CsLiAgSb (F-43m)

CsLiAgSb was modelled from NaLiAgSb (F-43m) by replacing Na by Cs.

Method
Structure relaxed by HSE06 in the program VASP. Relaxed separately: r2SCAN (VASP) and the machine-learned potential PET-OMat-S.

Computing times, on virtual CPUs of a shared Intel Xeon server
Method | k-points | One run
HSE06 (VASP) | 5×5×5 | not given
r2SCAN (VASP) | 8×8×8 | not given
r2SCAN+D3(BJ) (GPAW) | 8×8×8 | 90 s on 2 CPUs
TASK (VASP) | 8×8×8 | not given
HSE12s (VASP) | 3×3×3 | not given
PET-OMat-S | n/a | under 1 s on 1 CPU
One run is the wall time to compute the 4-atom cell from scratch, at fixed geometry with those k-points, plus any analysis of its bands, orbitals and charges, which differs between methods. Semilocal runs correct the energies, forces and stresses of HSE06 (VASP) and HSE12s (VASP) for a coarse k-mesh, and a single run's time leaves them out.

A machine-learned potential finds that this structure, once disturbed, distorts and gains at least 381 meV per atom. Spin-orbit coupling is left out of the properties listed below, though the crystal holds Sb.

Structure
The crystal is cubic (F-43m). Its primitive cell in JSON:
{"lattice_angstrom": [[0.0, 3.8313, 3.8313], [3.8313, 0.0, 3.8313], [3.8313, 3.8313, 0.0]], "species": ["Li", "Cs", "Ag", "Sb"], "fractional": [[0.75, 0.75, 0.75], [0.0, 0.0, 0.0], [0.25, 0.25, 0.25], [0.5, 0.5, 0.5]]}

Stability
At 0 K, PBEsol in the program Quantum ESPRESSO finds it unstable against strain.

Properties
Property | HSE06 | r2SCAN | PET-OMat-S
Band gap (eV) | 0.55 | 0.42 | n/a
Formation energy (eV/atom) | −0.115 | −0.135 | −0.055
Volume per atom (Å³) | 28.12 | 28.16 | 28.60
Harmonic-mean hole mass (m_e) | n/a | 0.11 | n/a
Highest TO phonon at Γ (cm⁻¹) | n/a | n/a | 133

In HSE06 the valence edge is mainly Sb p. All-electron LDA in the program Elk disagrees on the band gap, giving 0.00 eV. TASK in the program VASP disagrees on the band gap, giving 0.92 eV.